Relaxed structures: Ta2NbVO10

Biaxial strain was applied to Ta2NbVO10 in the (100) plane. Positive strain is tensile. Indices refer to the conventional cell of the ordered crystal (Pm). The atoms and the rest of the lattice relaxed, so that the only stress is the imposed one.

Ta2NbVO10 (Pm), -1% biaxial strain in the (100) plane, relaxed in r2SCAN (VASP):
{"group": "Pm", "cell": {"a": 3.951, "b": 3.742, "c": 12.573, "beta": 90.07}, "sites": [["Nb", "1b", 0.066, 0.5, 0.6386], ["O", "1a", 0.0014, 0, 0.6804], ["O", "1a", 0.0124, 0, 0.3244], ["O", "1a", 0.4734, 0, 0.1539], ["O", "1a", 0.4777, 0, 0.851], ["O", "1a", 0.9828, 0, 0.0042], ["O", "1b", 0.0075, 0.5, 0.4886], ["O", "1b", 0.5023, 0.5, 0.3501], ["O", "1b", 0.5163, 0.5, 0.639], ["O", "1b", 0.9922, 0.5, 0.1954], ["O", "1b", 0.9942, 0.5, 0.8119], ["Ta", "1a", 0.9348, 0, 0.1551], ["Ta", "1a", 0.9416, 0, 0.855], ["V", "1b", 0.0976, 0.5, 0.3523]]}

Ta2NbVO10 (Pm), -1% biaxial strain in the (100) plane, relaxed in PBE (VASP):
{"group": "Pm", "cell": {"a": 3.992, "b": 3.767, "c": 12.665, "beta": 90.07}, "sites": [["Nb", "1b", 0.0673, 0.5, 0.6387], ["O", "1a", 0.0018, 0, 0.6801], ["O", "1a", 0.0115, 0, 0.3241], ["O", "1a", 0.4759, 0, 0.1531], ["O", "1a", 0.4801, 0, 0.8517], ["O", "1a", 0.9837, 0, 0.004], ["O", "1b", 0.007, 0.5, 0.4891], ["O", "1b", 0.4986, 0.5, 0.3515], ["O", "1b", 0.5139, 0.5, 0.6383], ["O", "1b", 0.9925, 0.5, 0.1949], ["O", "1b", 0.9951, 0.5, 0.8119], ["Ta", "1a", 0.9347, 0, 0.1548], ["Ta", "1a", 0.9409, 0, 0.8551], ["V", "1b", 0.097, 0.5, 0.3528]]}

Ta2NbVO10 (Pm), +1% biaxial strain in the (100) plane, relaxed in r2SCAN (VASP):
{"group": "Pm", "cell": {"a": 3.898, "b": 3.818, "c": 12.827, "beta": 90.06}, "sites": [["Nb", "1b", 0.0453, 0.5, 0.3603], ["O", "1a", 0.0063, 0, 0.6775], ["O", "1a", 0.4813, 0, 0.8471], ["O", "1a", 0.4867, 0, 0.1502], ["O", "1a", 0.9866, 0, 0.9961], ["O", "1a", 0.9992, 0, 0.3198], ["O", "1b", 0.0031, 0.5, 0.511], ["O", "1b", 0.4937, 0.5, 0.6502], ["O", "1b", 0.5057, 0.5, 0.3608], ["O", "1b", 0.991, 0.5, 0.8048], ["O", "1b", 0.9949, 0.5, 0.1877], ["Ta", "1a", 0.9566, 0, 0.8447], ["Ta", "1a", 0.9672, 0, 0.1436], ["V", "1b", 0.0824, 0.5, 0.6464]]}

Ta2NbVO10 (Pm), +1% biaxial strain in the (100) plane, relaxed in PBE (VASP):
{"group": "Pm", "cell": {"a": 3.935, "b": 3.843, "c": 12.921, "beta": 90.06}, "sites": [["Nb", "1b", 0.0484, 0.5, 0.3601], ["O", "1a", 0.0004, 0, 0.3202], ["O", "1a", 0.0049, 0, 0.6779], ["O", "1a", 0.4825, 0, 0.8479], ["O", "1a", 0.4886, 0, 0.1494], ["O", "1a", 0.9874, 0, 0.9963], ["O", "1b", 0.0029, 0.5, 0.5105], ["O", "1b", 0.4902, 0.5, 0.6489], ["O", "1b", 0.5051, 0.5, 0.3616], ["O", "1b", 0.9908, 0.5, 0.8055], ["O", "1b", 0.9964, 0.5, 0.1877], ["Ta", "1a", 0.9552, 0, 0.8449], ["Ta", "1a", 0.9657, 0, 0.1434], ["V", "1b", 0.0815, 0.5, 0.6458]]}

Ta2NbVO10 (Pm), +2% biaxial strain in the (100) plane, relaxed in r2SCAN (VASP):
{"group": "Pm", "cell": {"a": 3.878, "b": 3.856, "c": 12.954, "beta": 90.16}, "sites": [["Nb", "1b", 0.0381, 0.5, 0.3589], ["O", "1a", 0.0015, 0, 0.6787], ["O", "1a", 0.4833, 0, 0.8483], ["O", "1a", 0.4913, 0, 0.1513], ["O", "1a", 0.9886, 0, 0.9963], ["O", "1a", 0.9995, 0, 0.3201], ["O", "1b", 0.0004, 0.5, 0.5108], ["O", "1b", 0.4878, 0.5, 0.6503], ["O", "1b", 0.5026, 0.5, 0.3616], ["O", "1b", 0.9893, 0.5, 0.8051], ["O", "1b", 0.9966, 0.5, 0.1875], ["Ta", "1a", 0.9655, 0, 0.8437], ["Ta", "1a", 0.982, 0, 0.1422], ["V", "1b", 0.0736, 0.5, 0.6451]]}

Ta2NbVO10 (Pm), +2% biaxial strain in the (100) plane, relaxed in PBE (VASP):
{"group": "Pm", "cell": {"a": 3.912, "b": 3.881, "c": 13.049, "beta": 90.15}, "sites": [["Nb", "1b", 0.0406, 0.5, 0.3586], ["O", "1a", 0.0014, 0, 0.6792], ["O", "1a", 0.4845, 0, 0.8492], ["O", "1a", 0.4916, 0, 0.1505], ["O", "1a", 0.9888, 0, 0.9966], ["O", "1a", 0.9998, 0, 0.3209], ["O", "1b", 0.0008, 0.5, 0.5104], ["O", "1b", 0.4863, 0.5, 0.649], ["O", "1b", 0.5016, 0.5, 0.3623], ["O", "1b", 0.9898, 0.5, 0.8058], ["O", "1b", 0.9969, 0.5, 0.1876], ["Ta", "1a", 0.9643, 0, 0.8438], ["Ta", "1a", 0.9791, 0, 0.1419], ["V", "1b", 0.0745, 0.5, 0.6444]]}

Ta2NbVO10 (Pm), +2% biaxial strain in the (100) plane, other dimensions held, relaxed in r2SCAN (VASP):
{"group": "Pm", "cell": {"a": 3.923, "b": 3.856, "c": 12.954, "beta": 90.0}, "sites": [["Nb", "1b", 0.0466, 0.5, 0.3596], ["O", "1a", 0.0007, 0, 0.32], ["O", "1a", 0.0047, 0, 0.679], ["O", "1a", 0.4847, 0, 0.8474], ["O", "1a", 0.4906, 0, 0.15], ["O", "1a", 0.9881, 0, 0.9964], ["O", "1b", 0.0034, 0.5, 0.5109], ["O", "1b", 0.4876, 0.5, 0.6499], ["O", "1b", 0.5031, 0.5, 0.3609], ["O", "1b", 0.9908, 0.5, 0.8052], ["O", "1b", 0.9967, 0.5, 0.1876], ["Ta", "1a", 0.9568, 0, 0.8445], ["Ta", "1a", 0.9675, 0, 0.1429], ["V", "1b", 0.0789, 0.5, 0.6458]]}

Ta2NbVO10 (Pm), +2% biaxial strain in the (100) plane, other dimensions held, relaxed in PBE (VASP):
{"group": "Pm", "cell": {"a": 3.961, "b": 3.881, "c": 13.049, "beta": 90.0}, "sites": [["Nb", "1b", 0.9508, 0.5, 0.6407], ["O", "1a", 0.0112, 0, 0.0034], ["O", "1a", 0.5076, 0, 0.8507], ["O", "1a", 0.5138, 0, 0.1517], ["O", "1a", 0.9962, 0, 0.3206], ["O", "1a", 0.9985, 0, 0.6794], ["O", "1b", 0.0022, 0.5, 0.8124], ["O", "1b", 0.009, 0.5, 0.194], ["O", "1b", 0.498, 0.5, 0.6384], ["O", "1b", 0.5153, 0.5, 0.3514], ["O", "1b", 0.9968, 0.5, 0.4895], ["Ta", "1a", 0.0347, 0, 0.8574], ["Ta", "1a", 0.0448, 0, 0.1554], ["V", "1b", 0.9212, 0.5, 0.3549]]}
